Relaxed structures: YScGaN3

Hydrostatic pressure was applied to YScGaN3. The atoms and the lattice relaxed at each pressure.

YScGaN3 (Imm2), at 5 GPa, relaxed in PBEsol (VASP):
{"group": "Imm2", "cell": {"a": 3.172, "b": 4.619, "c": 9.416}, "sites": [["Ga", "2a", 0, 0, 0.3366], ["N", "2b", 0, 0.5, 0.3433], ["N", "2b", 0, 0.5, 0.6676], ["N", "2b", 0, 0.5, 0.9839], ["Sc", "2a", 0, 0, 0.9998], ["Y", "2a", 0, 0, 0.6687]]}

YScGaN3 (Imm2), at 10 GPa, relaxed in PBEsol (VASP):
{"group": "Imm2", "cell": {"a": 3.15, "b": 4.58, "c": 9.347}, "sites": [["Ga", "2a", 0, 0, 0.3362], ["N", "2b", 0, 0.5, 0.3435], ["N", "2b", 0, 0.5, 0.668], ["N", "2b", 0, 0.5, 0.9838], ["Sc", "2a", 0, 0, 0.0001], ["Y", "2a", 0, 0, 0.6684]]}

YScGaN3 (Imm2), at 15 GPa, relaxed in PBEsol (VASP):
{"group": "Imm2", "cell": {"a": 3.13, "b": 4.546, "c": 9.284}, "sites": [["Ga", "2a", 0, 0, 0.3358], ["N", "2b", 0, 0.5, 0.3436], ["N", "2b", 0, 0.5, 0.6684], ["N", "2b", 0, 0.5, 0.9837], ["Sc", "2a", 0, 0, 0.0003], ["Y", "2a", 0, 0, 0.6682]]}
